Relaxed structures: CoMoP2

Films of CoMoP2 were cut with (10-10) or (11-20) faces. Each has the bulk's composition, and bare surfaces. The in-plane lattice was held at the bulk's, and all atoms relaxed.

The (10-10) surface of CoMoP2 (P63/mmc), 14.2 Å film, relaxed in r2SCAN:
40
Lattice="3.2931 0 0 0 11.1131 0 0 0 26.2221" pbc="T T F"
P 0 1.238 6.471
P 0 4.318 6.471
Co 1.647 0.064 7.489
Mo 1.647 2.778 7.495
Co 1.647 5.492 7.489
Mo 1.647 8.335 7.695
P 0 6.713 8.275
P 0 9.957 8.275
P 1.647 1.188 9.322
P 1.647 4.369 9.322
Co 0 0.007 10.244
Co 0 5.549 10.244
Mo 0 8.335 10.23
Mo 0 2.778 10.272
P 1.647 6.77 11.206
P 1.647 9.9 11.206
P 0 1.2 12.154
P 0 4.357 12.154
Co 1.647 0 13.111
Mo 1.647 2.778 13.092
Co 1.647 5.557 13.111
Mo 1.647 8.335 13.13
P 0 6.756 14.069
P 0 9.913 14.069
P 1.647 1.213 15.016
P 1.647 4.344 15.016
Mo 0 8.335 15.95
Mo 0 2.778 15.992
Co 0 5.564 15.978
Co 0 11.106 15.978
P 1.647 6.744 16.901
P 1.647 9.925 16.901
P 0 1.156 17.947
P 0 4.401 17.947
Mo 1.647 2.778 18.527
Co 1.647 5.621 18.733
Mo 1.647 8.335 18.727
Co 1.647 11.049 18.733
P 0 6.795 19.751
P 0 9.875 19.751

The (10-10) surface of CoMoP2 (P63/mmc), 14.2 Å film, relaxed in PBEsol:
40
Lattice="3.2716 0 0 0 11.0511 0 0 0 26.2221" pbc="T T F"
P 0 1.243 6.511
P 0 4.283 6.511
Co 1.636 0.052 7.497
Mo 1.636 2.763 7.54
Co 1.636 5.473 7.497
Mo 1.636 8.288 7.731
P 0 6.666 8.314
P 0 9.911 8.314
P 1.636 1.166 9.339
P 1.636 4.36 9.339
Mo 0 8.288 10.249
Co 0 0.005 10.269
Mo 0 2.763 10.287
Co 0 5.52 10.269
P 1.636 6.727 11.218
P 1.636 9.85 11.218
P 0 1.19 12.159
P 0 4.335 12.159
Co 1.636 0 13.111
Mo 1.636 2.763 13.094
Co 1.636 5.526 13.111
Mo 1.636 8.288 13.128
P 0 6.716 14.063
P 0 9.861 14.063
P 1.636 1.201 15.004
P 1.636 4.324 15.004
Mo 0 8.288 15.935
Mo 0 2.763 15.973
Co 0 5.531 15.953
Co 0 11.046 15.953
P 1.636 6.692 16.883
P 1.636 9.885 16.883
P 0 1.14 17.908
P 0 4.385 17.908
Mo 1.636 2.763 18.491
Co 1.636 5.578 18.725
Mo 1.636 8.288 18.682
Co 1.636 10.999 18.725
P 0 6.768 19.711
P 0 9.809 19.711

The (11-20) surface of CoMoP2 (P63/mmc), 8.2 Å film, relaxed in r2SCAN:
40
Lattice="11.1131 0 0 0 5.7039 0 0 0 19.5432" pbc="T T F"
P 6.766 1.051 6.402
P 9.904 1.051 6.402
P 1.209 4.653 6.402
P 4.347 4.653 6.402
Mo 8.335 2.767 6.718
Mo 2.778 2.937 6.718
Co 0 2.852 6.817
Co 5.557 2.852 6.817
Co 0 0 7.995
Co 5.557 0 7.995
Mo 8.335 0.096 8.169
P 1.251 1.833 8.17
P 4.305 1.833 8.17
P 6.808 3.87 8.17
P 9.862 3.87 8.17
Mo 2.778 5.608 8.169
P 6.676 0.947 9.772
P 9.994 0.947 9.772
Mo 8.335 2.816 9.772
Co 0 2.852 9.772
Mo 2.778 2.888 9.772
Co 5.557 2.852 9.772
P 1.119 4.757 9.772
P 4.437 4.757 9.772
Mo 8.335 0.096 11.375
P 1.251 1.833 11.373
P 4.305 1.833 11.373
P 6.808 3.87 11.373
P 9.862 3.87 11.373
Mo 2.778 5.608 11.375
Co 0 0 11.548
Co 5.557 0 11.548
Co 0 2.852 12.726
Co 5.557 2.852 12.726
Mo 8.335 2.767 12.826
Mo 2.778 2.937 12.826
P 6.766 1.051 13.141
P 9.904 1.051 13.141
P 1.209 4.653 13.141
P 4.347 4.653 13.141

The (11-20) surface of CoMoP2 (P63/mmc), 8.2 Å film, relaxed in PBEsol:
40
Lattice="11.0511 0 0 0 5.6666 0 0 0 19.5432" pbc="T T F"
P 6.74 1.035 6.421
P 9.837 1.035 6.421
P 1.214 4.632 6.421
P 4.311 4.632 6.421
Mo 8.288 2.759 6.744
Mo 2.763 2.908 6.744
Co 0 2.833 6.816
Co 5.526 2.833 6.816
Co 0 0 7.997
Co 5.526 0 7.997
Mo 8.288 0.097 8.183
P 1.236 1.821 8.186
P 4.29 1.821 8.186
P 6.761 3.845 8.186
P 9.815 3.845 8.186
Mo 2.763 5.569 8.183
P 6.626 0.936 9.772
P 9.951 0.936 9.772
Co 0 2.833 9.772
Co 5.526 2.833 9.772
Mo 8.288 2.792 9.772
Mo 2.763 2.874 9.772
P 1.101 4.73 9.772
P 4.425 4.73 9.772
Mo 8.288 0.097 11.36
P 1.236 1.821 11.357
P 4.29 1.821 11.357
P 6.761 3.845 11.357
P 9.815 3.845 11.357
Mo 2.763 5.569 11.36
Co 0 0 11.546
Co 5.526 0 11.546
Co 0 2.833 12.728
Co 5.526 2.833 12.728
Mo 8.288 2.759 12.799
Mo 2.763 2.908 12.799
P 6.74 1.035 13.122
P 9.837 1.035 13.122
P 1.214 4.632 13.122
P 4.311 4.632 13.122
